Relaxed structures: Ga2SeS

One point defect at a time was put into Ga2SeS: Ga vacancy (next to 1 Ga and 3 Se); Ga-on-Se antisite; S interstitial. The perfect cell has 32 atoms. Its lattice was held, and the atoms relaxed.

A neutral Ga vacancy (next to 1 Ga and 3 Se) in Ga2SeS (P-3m1), 32-atom cell, spin-polarized, relaxed in PBE+D3(BJ) (GPAW):
{"group": "P3m1", "cell": {"a": 7.386, "c": 15.69}, "sites": [["Ga", "1a", 0, 0, 0.4173], ["Ga", "1c", "2/3", "1/3", 0.6637], ["Ga", "1c", "2/3", "1/3", 0.8193], ["Ga", "3d", 0.0078, 0.5039, 0.1706], ["Ga", "3d", 0.1656, 0.3313, 0.8178], ["Ga", "3d", 0.1692, 0.3383, 0.6609], ["Ga", "3d", 0.5062, 0.0124, 0.3274], ["S", "1a", 0, 0, 0.5908], ["S", "1c", "2/3", "1/3", 0.4037], ["S", "3d", 0.1767, 0.3535, 0.4047], ["S", "3d", 0.501, 0.0021, 0.5937], ["Se", "1a", 0, 0, 0.8963], ["Se", "1c", "2/3", "1/3", 0.0987], ["Se", "3d", 0.0018, 0.5009, 0.8954], ["Se", "3d", 0.1539, 0.3078, 0.1065]]}

A neutral Ga-on-Se antisite in Ga2SeS (P-3m1), 32-atom cell, spin-polarized, relaxed in PBE+D3(BJ) (GPAW):
{"group": "P3m1", "cell": {"a": 7.386, "c": 15.69}, "sites": [["Ga", "1a", 0, 0, 0.0697], ["Ga", "1a", 0, 0, 0.6664], ["Ga", "1a", 0, 0, 0.8225], ["Ga", "1b", "1/3", "2/3", 0.1765], ["Ga", "1b", "1/3", "2/3", 0.3329], ["Ga", "3d", 0.3162, 0.1581, 0.1759], ["Ga", "3d", 0.3326, 0.1663, 0.3338], ["Ga", "3d", 0.5002, 0.0003, 0.8251], ["Ga", "3d", 0.5004, 0.0008, 0.6683], ["S", "1a", 0, 0, 0.4024], ["S", "1b", "1/3", "2/3", 0.6018], ["S", "3d", 0.0015, 0.5007, 0.4012], ["S", "3d", 0.3342, 0.1671, 0.6005], ["Se", "1b", "1/3", "2/3", 0.9024], ["Se", "3d", 0.3303, 0.1652, 0.9035], ["Se", "3d", 0.5011, 0.0021, 0.1004]]}

A neutral S interstitial in Ga2SeS (P-3m1), 32-atom cell, relaxed in PBE+D3(BJ) (GPAW):
33
Lattice="7.3863 0 0 -3.6932 6.3967 0 0 0 15.6902" pbc="T T T"
Se -0.011 4.26 1.625
Se 5.527 1.045 1.65
Se 1.828 1.058 1.662
Se 3.666 4.267 1.651
Ga -0.025 2.138 2.86
Ga 3.688 2.131 2.86
Ga -1.857 5.309 2.86
Ga 1.819 5.317 2.87
Ga -0.027 2.138 5.301
Ga 3.692 2.133 5.301
Ga -1.857 5.307 5.301
Ga 1.822 5.319 5.291
S 5.529 1.045 6.341
S 1.83 1.058 6.332
S 3.667 4.268 6.34
S -0.01 4.261 6.364
S 3.842 2.217 9.026
S -0.122 2.188 9.19
S -1.864 5.191 9.184
S 1.831 5.323 9.521
Ga 1.845 1.062 9.647
Ga 5.474 1.138 10.425
Ga -0.06 4.235 10.44
Ga 3.72 4.168 10.424
S 2.553 1.442 11.72
Ga 5.429 1.144 12.913
Ga 3.703 4.126 12.914
Ga -0.082 4.223 12.909
Ga 1.81 1.042 13.776
Se 1.823 5.319 13.985
Se -0.185 2.199 14.354
Se -1.887 5.133 14.36
Se 3.828 2.209 14.529
